Computed properties of NaAgTe (P4/nmm)

NaAgTe was modelled from NaCuSe (P4/nmm) by replacing Cu by Ag, then replacing Se by Te.

PBEsol: plane-wave DFT (our DFT code), gave the structure
HSE06: hybrid DFT (VASP), at the PBEsol geometry
SevenNet-0: machine-learned potential, relaxed for itself
MS2: meta-GGA DFT (VASP), at the PBEsol geometry

Computing times, on virtual CPUs of a shared Intel Xeon (Granite Rapids) server
Method | k-points | One run
PBEsol (our DFT code) | 6×6×3 | 24 s on 1 CPU
MS2 (VASP) | 6×6×3 | not given
HSE06 (VASP) | 3×3×2 | not given
SevenNet-0 | n/a | under 1 s on 1 CPU
One run is the wall time to compute the 6-atom cell from scratch, at fixed geometry with those k-points, plus any analysis of its bands, orbitals and charges, which differs between methods.

Spin-orbit coupling is left out of the properties listed below, though the crystal holds Te.

The crystal is tetragonal (P4/nmm). Its primitive cell in extended XYZ format, in Å:
6
Lattice="4.4837 0 0 0 4.4837 0 0 0 7.3942" pbc="T T T"
Na 2.242 0 1.286
Na 0 2.242 6.108
Ag 0 0 3.697
Ag 2.242 2.242 3.697
Te 2.242 0 5.502
Te 0 2.242 1.892

At 0 K, PBEsol finds no imaginary vibration at the zone centre.

Property | Method and value
Band gap (eV) | PBEsol gives 0.38, HSE06 gives 1.26, MS2 gives 0.73
Formation energy (eV/atom) | PBEsol gives −0.520, SevenNet-0 gives −0.567
Volume per atom (Å³) | PBEsol gives 24.77, SevenNet-0 gives 26.47
Bulk modulus (GPa) | PBEsol gives 33, SevenNet-0 gives 24
Harmonic-mean electron mass (m_e) | PBEsol gives 0.069, MS2 gives 0.110
Harmonic-mean hole mass (m_e) | PBEsol gives 0.16, MS2 gives 0.24
Shear modulus (GPa) | PBEsol gives 13, SevenNet-0 gives 7

In PBEsol the gap is direct; the valence edge is mainly Te p; the conduction edge is mainly Na s and Te s. Local-orbital optB88-vdW in the program CP2K has no result, as its relaxation didn't settle in 14 steps.